Relaxed structures: MgCNi3

Biaxial strain was applied to MgCNi3 in the (001) plane. Positive strain is tensile. The atoms and the rest of the lattice relaxed, so that the only stress is the imposed one.

MgCNi3 (Pm-3m), relaxed in PW91 (VASP):
{"group": "Pm-3m", "cell": {"a": 3.821}, "sites": [["C", "1b", 0.5, 0.5, 0.5], ["Mg", "1a", 0, 0, 0], ["Ni", "3c", 0, 0.5, 0.5]]}

MgCNi3 (Pm-3m), -1.2% biaxial strain in the (001) plane, relaxed in PBEsol (our DFT code):
{"group": "P4/mmm", "cell": {"a": 3.727, "c": 3.802}, "sites": [["C", "1d", 0.5, 0.5, 0.5], ["Mg", "1a", 0, 0, 0], ["Ni", "1c", 0.5, 0.5, 0], ["Ni", "2e", 0, 0.5, 0.5]]}

MgCNi3 (Pm-3m), -1.2% biaxial strain in the (001) plane, relaxed in PW91 (VASP):
{"group": "P4/mmm", "cell": {"a": 3.775, "c": 3.853}, "sites": [["C", "1d", 0.5, 0.5, 0.5], ["Mg", "1a", 0, 0, 0], ["Ni", "1c", 0.5, 0.5, 0], ["Ni", "2e", 0, 0.5, 0.5]]}

MgCNi3 (Pm-3m), -1.2% biaxial strain in the (001) plane, relaxed in revPBE (SIESTA):
{"group": "P4/mmm", "cell": {"a": 3.802, "c": 3.88}, "sites": [["C", "1d", 0.5, 0.5, 0.5], ["Mg", "1a", 0, 0, 0], ["Ni", "1c", 0.5, 0.5, 0], ["Ni", "2e", 0, 0.5, 0.5]]}

MgCNi3 (Pm-3m), -2.4% biaxial strain in the (001) plane, relaxed in PW91 (VASP):
{"group": "P4/mmm", "cell": {"a": 3.729, "c": 3.887}, "sites": [["C", "1d", 0.5, 0.5, 0.5], ["Mg", "1a", 0, 0, 0], ["Ni", "1c", 0.5, 0.5, 0], ["Ni", "2e", 0, 0.5, 0.5]]}

MgCNi3 (Pm-3m), -2.4% biaxial strain in the (001) plane, relaxed in revPBE (SIESTA):
{"group": "P4/mmm", "cell": {"a": 3.756, "c": 3.911}, "sites": [["C", "1d", 0.5, 0.5, 0.5], ["Mg", "1a", 0, 0, 0], ["Ni", "1c", 0.5, 0.5, 0], ["Ni", "2e", 0, 0.5, 0.5]]}

MgCNi3 (Pm-3m), -3.6% biaxial strain in the (001) plane, relaxed in PBEsol (our DFT code):
{"group": "P4/mmm", "cell": {"a": 3.636, "c": 3.868}, "sites": [["C", "1d", 0.5, 0.5, 0.5], ["Mg", "1a", 0, 0, 0], ["Ni", "1c", 0.5, 0.5, 0], ["Ni", "2e", 0, 0.5, 0.5]]}

MgCNi3 (Pm-3m), -3.6% biaxial strain in the (001) plane, relaxed in PW91 (VASP):
{"group": "P4/mmm", "cell": {"a": 3.683, "c": 3.922}, "sites": [["C", "1d", 0.5, 0.5, 0.5], ["Mg", "1a", 0, 0, 0], ["Ni", "1c", 0.5, 0.5, 0], ["Ni", "2e", 0, 0.5, 0.5]]}

MgCNi3 (Pm-3m), -3.6% biaxial strain in the (001) plane, relaxed in revPBE (SIESTA):
{"group": "P4/mmm", "cell": {"a": 3.71, "c": 3.941}, "sites": [["C", "1d", 0.5, 0.5, 0.5], ["Mg", "1a", 0, 0, 0], ["Ni", "1c", 0.5, 0.5, 0], ["Ni", "2e", 0, 0.5, 0.5]]}

MgCNi3 (Pm-3m), -3.6% biaxial strain in the (001) plane, other dimensions held, relaxed in PBEsol (our DFT code):
{"group": "P4/mmm", "cell": {"a": 3.636, "c": 3.772}, "sites": [["C", "1d", 0.5, 0.5, 0.5], ["Mg", "1a", 0, 0, 0], ["Ni", "1c", 0.5, 0.5, 0], ["Ni", "2e", 0, 0.5, 0.5]]}

MgCNi3 (Pm-3m), -3.6% biaxial strain in the (001) plane, other dimensions held, relaxed in PW91 (VASP):
{"group": "P4/mmm", "cell": {"a": 3.683, "c": 3.821}, "sites": [["C", "1d", 0.5, 0.5, 0.5], ["Mg", "1a", 0, 0, 0], ["Ni", "1c", 0.5, 0.5, 0], ["Ni", "2e", 0, 0.5, 0.5]]}

MgCNi3 (Pm-3m), -3.6% biaxial strain in the (001) plane, other dimensions held, relaxed in revPBE (SIESTA):
{"group": "P4/mmm", "cell": {"a": 3.71, "c": 3.848}, "sites": [["C", "1d", 0.5, 0.5, 0.5], ["Mg", "1a", 0, 0, 0], ["Ni", "1c", 0.5, 0.5, 0], ["Ni", "2e", 0, 0.5, 0.5]]}
